Relaxed structures: CoFe

In CoFe, one Co atom in 16 was replaced by Ni or Zn. All runs used one cell of 32 atoms, in which the atoms and the lattice relaxed.

Ni substituting for Co in CoFe (Pm-3m), 1 in 16, spin-polarized, relaxed in PBE (VASP):
{"group": "Fm-3m", "cell": {"a": 11.369}, "sites": [["Co", "4a", 0, 0, 0], ["Co", "8c", 0.25, 0.25, 0.25], ["Co", "24d", 0, 0.25, 0.25], ["Co", "24e", 0, 0, 0.2516], ["Fe", "32f", 0.1247, 0.1247, 0.1247], ["Fe", "32f", 0.1259, 0.1259, 0.3741], ["Ni", "4b", 0, 0, 0.5]]}

Zn substituting for Co in CoFe (Pm-3m), 1 in 16, spin-polarized, relaxed in PBE (VASP):
{"group": "Fm-3m", "cell": {"a": 11.388}, "sites": [["Co", "4a", 0, 0, 0], ["Co", "8c", 0.25, 0.25, 0.25], ["Co", "24d", 0, 0.25, 0.25], ["Co", "24e", 0, 0, 0.2505], ["Fe", "32f", 0.1246, 0.1246, 0.1246], ["Fe", "32f", 0.1272, 0.1272, 0.3728], ["Zn", "4b", 0, 0, 0.5]]}
